Relaxed structures: MgCdVO4

In MgCdVO4, every Mg atom was replaced by Ca, Co, Cu or Hg. Each began in the structure of MgCdVO4, and the atoms and the lattice relaxed within its symmetry.

MgCdVO4 (Cm), spin-polarized, relaxed in r2SCAN (our DFT code):
{"group": "Cm", "cell": {"a": 11.614, "b": 3.168, "c": 5.068, "beta": 112.99}, "sites": [["Cd", "2a", 0.1587, 0.5, 0.6076], ["Mg", "2a", 0.3603, 0, 0.4539], ["O", "2a", 0.0361, 0.5, 0.8087], ["O", "2a", 0.1569, 0, 0.2723], ["O", "2a", 0.3488, 0.5, 0.6675], ["O", "2a", 0.4402, 0, 0.1751], ["V", "2a", 0.4991, 0.5, 0.015]]}

MgCdVO4 (Cm), spin-polarized, relaxed in revPBE0 (our DFT code):
{"group": "Cm", "cell": {"a": 11.628, "b": 3.188, "c": 5.098, "beta": 112.77}, "sites": [["Cd", "2a", 0.1571, 0.5, 0.6008], ["Mg", "2a", 0.362, 0, 0.4577], ["O", "2a", 0.0375, 0.5, 0.8117], ["O", "2a", 0.1546, 0, 0.2719], ["O", "2a", 0.3496, 0.5, 0.6696], ["O", "2a", 0.4403, 0, 0.1748], ["V", "2a", 0.4989, 0.5, 0.0136]]}

MgCdVO4 (Cm), spin-polarized, relaxed in LDA (SIESTA):
{"group": "Cm", "cell": {"a": 11.627, "b": 3.098, "c": 4.998, "beta": 112.59}, "sites": [["Cd", "2a", 0.1599, 0.5, 0.6133], ["Mg", "2a", 0.3573, 0, 0.4478], ["O", "2a", 0.0334, 0.5, 0.8044], ["O", "2a", 0.1591, 0, 0.2694], ["O", "2a", 0.3479, 0.5, 0.6742], ["O", "2a", 0.4423, 0, 0.1747], ["V", "2a", 0.0001, 0, 0.0162]]}

CaCdVO4 (Cm), spin-polarized, unstable to distortion according to a learned potential, relaxed in PBEsol (our DFT code):
{"group": "Cm", "cell": {"a": 12.089, "b": 3.205, "c": 5.292, "beta": 113.37}, "sites": [["Ca", "2a", 0.3553, 0, 0.4365], ["Cd", "2a", 0.1482, 0.5, 0.5796], ["O", "2a", 0.0407, 0.5, 0.8112], ["O", "2a", 0.1515, 0, 0.2816], ["O", "2a", 0.3479, 0.5, 0.717], ["O", "2a", 0.4569, 0, 0.1721], ["V", "2a", 0.4995, 0.5, 0.0019]]}

CaCdVO4 (Cm), spin-polarized, unstable to distortion according to a learned potential, relaxed in revPBE0 (our DFT code):
{"group": "Cm", "cell": {"a": 12.164, "b": 3.249, "c": 5.354, "beta": 113.92}, "sites": [["Ca", "2a", 0.3553, 0, 0.4365], ["Cd", "2a", 0.1467, 0.5, 0.5756], ["O", "2a", 0.0425, 0.5, 0.8135], ["O", "2a", 0.1499, 0, 0.2848], ["O", "2a", 0.35, 0.5, 0.7175], ["O", "2a", 0.4561, 0, 0.1712], ["V", "2a", 0.4996, 0.5, 0.0009]]}

CaCdVO4 (Cm), spin-polarized, unstable to distortion according to a learned potential, relaxed in HSE06 (our DFT code):
{"group": "Cm", "cell": {"a": 12.107, "b": 3.225, "c": 5.326, "beta": 113.85}, "sites": [["Ca", "2a", 0.355, 0, 0.4357], ["Cd", "2a", 0.1472, 0.5, 0.577], ["O", "2a", 0.0422, 0.5, 0.8129], ["O", "2a", 0.1502, 0, 0.2845], ["O", "2a", 0.3494, 0.5, 0.7174], ["O", "2a", 0.4563, 0, 0.1715], ["V", "2a", 0.4996, 0.5, 0.0009]]}

CdCuVO4 (Cm), spin-polarized, relaxed in PBEsol (our DFT code) (doubtful):
{"group": "Cm", "cell": {"a": 11.298, "b": 2.938, "c": 5.321, "beta": 117.16}, "sites": [["Cd", "2a", 0.201, 0.5, 0.6941], ["Cu", "2a", 0.368, 0, 0.3651], ["O", "2a", 0.0835, 0, 0.3676], ["O", "2a", 0.0925, 0.5, 0.9533], ["O", "2a", 0.3745, 0, 0.0162], ["O", "2a", 0.3799, 0.5, 0.6068], ["V", "2a", 0.0005, 0, 0.9969]]}

CdHgVO4 (Cm), spin-polarized, relaxed in PBEsol (our DFT code):
{"group": "Cm", "cell": {"a": 11.99, "b": 3.083, "c": 5.473, "beta": 112.29}, "sites": [["Cd", "2a", 0.1495, 0.5, 0.5962], ["Hg", "2a", 0.3153, 0, 0.269], ["O", "2a", 0.0594, 0.5, 0.8624], ["O", "2a", 0.159, 0, 0.3171], ["O", "2a", 0.3523, 0.5, 0.7669], ["O", "2a", 0.469, 0, 0.2066], ["V", "2a", 0.4955, 0.5, 0.9819]]}

CdHgVO4 (Cm), spin-polarized, relaxed in HSE06 (our DFT code):
{"group": "Cm", "cell": {"a": 11.86, "b": 3.149, "c": 5.544, "beta": 111.78}, "sites": [["Cd", "2a", 0.1456, 0.5, 0.5866], ["Hg", "2a", 0.3144, 0, 0.2675], ["O", "2a", 0.0628, 0.5, 0.8644], ["O", "2a", 0.1593, 0, 0.3218], ["O", "2a", 0.3548, 0.5, 0.7745], ["O", "2a", 0.4669, 0, 0.2016], ["V", "2a", 0.4963, 0.5, 0.9835]]}
